Crystal record: AuNi3Ag2Sn2 (Pmm2)

This crystal was built from PdNi3Ag2Sn2 (Pm; itself made from Ag3Sn by substitution) by replacing Pd by Au.

How was it computed?
We optimised the atoms and lattice with plane-wave PBE in VASP, keeping the symmetry. For comparison we relaxed it with the machine-learned potential SevenNet-l3i5.

Computing times, on virtual CPUs of a shared server
Method | k-points | One run
PBE (VASP) | 8×8×6 | 2.3 min on 4 CPUs
r2SCAN (VASP) | 8×8×6 | 7.2 min on 4 CPUs
SevenNet-l3i5 | n/a | under 1 s on 1 CPU
One run is the wall time to compute the 8-atom cell from scratch, at fixed geometry with those k-points, plus any analysis of its bands, orbitals and charges, which differs between methods.

The cell's proportions changed by 30% as it relaxed. The density of states is a broadened average over interpolated bands, and can be 20% or more from the value at the Fermi level itself. The properties listed below are for a state with no moment on Ni.

Where are the atoms?
The crystal is orthorhombic (Pmm2). Its primitive cell in extended XYZ format, in Å:
8
Lattice="-0.0173 4.2686 0 0 0 -4.2651 -7.0356 -0.0285 0" pbc="T T T"
Ni -5.274 1.046 0
Ni -5.279 3.18 -2.133
Ni -1.82 3.194 -2.133
Au -3.614 3.187 0
Ag -6.959 1.039 -2.133
Ag -1.741 1.06 0
Sn -6.887 3.174 0
Sn -3.673 1.052 -2.133

What is known of its stability?
At 0 K, SevenNet-l3i5 finds no imaginary vibration in a supercell of 32 atoms.

What does the calculation predict?
Property | Method and value
Formation energy (eV/atom) | PBE gives −0.020, SevenNet-l3i5 gives −0.060
Volume per atom (Å³) | PBE gives 16.01, SevenNet-l3i5 gives 15.96
Bulk modulus (GPa) | SevenNet-l3i5 gives 127
Density of states at E_F (states/eV per atom) | PBE gives 0.55

It has no band gap in PBE, and the states at the Fermi level are mainly Ni d.